Relaxed structures: CsLiGeF6

In CsLiGeF6, every Cs atom was replaced by Na, K or Rb. Each began in the structure of CsLiGeF6, and the atoms and the lattice relaxed within its symmetry.

CsLiGeF6 (P312), relaxed in r2SCAN+D3(BJ)-ATM (our DFT code):
{"group": "P312", "cell": {"a": 5.128, "c": 6.514}, "sites": [["Cs", "1a", 0, 0, 0], ["F", "6l", 0.3935, 0.032, 0.6592], ["Ge", "1f", "2/3", "1/3", 0.5], ["Li", "1d", "1/3", "2/3", 0.5]]}

CsLiGeF6 (P312), relaxed in PBEsol+D3(BJ) (SIESTA):
{"group": "P312", "cell": {"a": 5.166, "c": 6.372}, "sites": [["Cs", "1a", 0, 0, 0], ["F", "6l", 0.3933, 0.0281, 0.6659], ["Ge", "1f", "2/3", "1/3", 0.5], ["Li", "1d", "1/3", "2/3", 0.5]]}

NaLiGeF6 (P312), relaxed in r2SCAN+D3(BJ)-ATM (our DFT code):
{"group": "P312", "cell": {"a": 5.015, "c": 4.81}, "sites": [["F", "6l", 0.3783, 0.0294, 0.712], ["Ge", "1f", "2/3", "1/3", 0.5], ["Li", "1d", "1/3", "2/3", 0.5], ["Na", "1a", 0, 0, 0]]}

NaLiGeF6 (P312), relaxed in PBEsol+D3(BJ) (SIESTA):
{"group": "P312", "cell": {"a": 5.051, "c": 4.839}, "sites": [["F", "6l", 0.3774, 0.0255, 0.7141], ["Ge", "1f", "2/3", "1/3", 0.5], ["Li", "1d", "1/3", "2/3", 0.5], ["Na", "1a", 0, 0, 0]]}

KLiGeF6 (P312), relaxed in r2SCAN+D3(BJ)-ATM (our DFT code):
{"group": "P312", "cell": {"a": 5.087, "c": 5.668}, "sites": [["F", "6l", 0.3887, 0.0309, 0.682], ["Ge", "1f", "2/3", "1/3", 0.5], ["K", "1a", 0, 0, 0], ["Li", "1d", "1/3", "2/3", 0.5]]}

KLiGeF6 (P312), relaxed in PBEsol+D3(BJ) (SIESTA):
{"group": "P312", "cell": {"a": 5.123, "c": 5.597}, "sites": [["F", "6l", 0.3881, 0.027, 0.6875], ["Ge", "1f", "2/3", "1/3", 0.5], ["K", "1a", 0, 0, 0], ["Li", "1d", "1/3", "2/3", 0.5]]}

RbLiGeF6 (P312), relaxed in r2SCAN+D3(BJ)-ATM (our DFT code):
{"group": "P312", "cell": {"a": 5.108, "c": 6.058}, "sites": [["F", "6l", 0.3914, 0.0314, 0.6708], ["Ge", "1f", "2/3", "1/3", 0.5], ["Li", "1d", "1/3", "2/3", 0.5], ["Rb", "1a", 0, 0, 0]]}

RbLiGeF6 (P312), relaxed in PBEsol+D3(BJ) (SIESTA):
{"group": "P312", "cell": {"a": 5.147, "c": 5.965}, "sites": [["F", "6l", 0.3912, 0.0276, 0.6767], ["Ge", "1f", "2/3", "1/3", 0.5], ["Li", "1d", "1/3", "2/3", 0.5], ["Rb", "1a", 0, 0, 0]]}

RbLiGeF6 (P312), held on the lattice of CsLiGeF6, relaxed in r2SCAN (our DFT code):
{"group": "P312", "cell": {"a": 5.155, "c": 6.527}, "sites": [["F", "6l", 0.3917, 0.0351, 0.6597], ["Ge", "1f", "2/3", "1/3", 0.5], ["Li", "1d", "1/3", "2/3", 0.5], ["Rb", "1a", 0, 0, 0]]}

RbLiGeF6 (P312), held on the lattice of CsLiGeF6, relaxed in PBEsol (our DFT code):
{"group": "P312", "cell": {"a": 5.214, "c": 6.425}, "sites": [["F", "6l", 0.3938, 0.0358, 0.6632], ["Ge", "1f", "2/3", "1/3", 0.5], ["Li", "1d", "1/3", "2/3", 0.5], ["Rb", "1a", 0, 0, 0]]}

RbLiGeF6 (P312), held on the lattice of CsLiGeF6, relaxed in r2SCAN+D3(BJ)-ATM (our DFT code):
{"group": "P312", "cell": {"a": 5.128, "c": 6.513}, "sites": [["F", "6l", 0.3904, 0.0339, 0.6601], ["Ge", "1f", "2/3", "1/3", 0.5], ["Li", "1d", "1/3", "2/3", 0.5], ["Rb", "1a", 0, 0, 0]]}

RbLiGeF6 (P312), held on the lattice of CsLiGeF6, relaxed in PBEsol+D3(BJ) (SIESTA):
{"group": "P312", "cell": {"a": 5.166, "c": 6.372}, "sites": [["F", "6l", 0.3896, 0.0301, 0.6666], ["Ge", "1f", "2/3", "1/3", 0.5], ["Li", "1d", "1/3", "2/3", 0.5], ["Rb", "1a", 0, 0, 0]]}
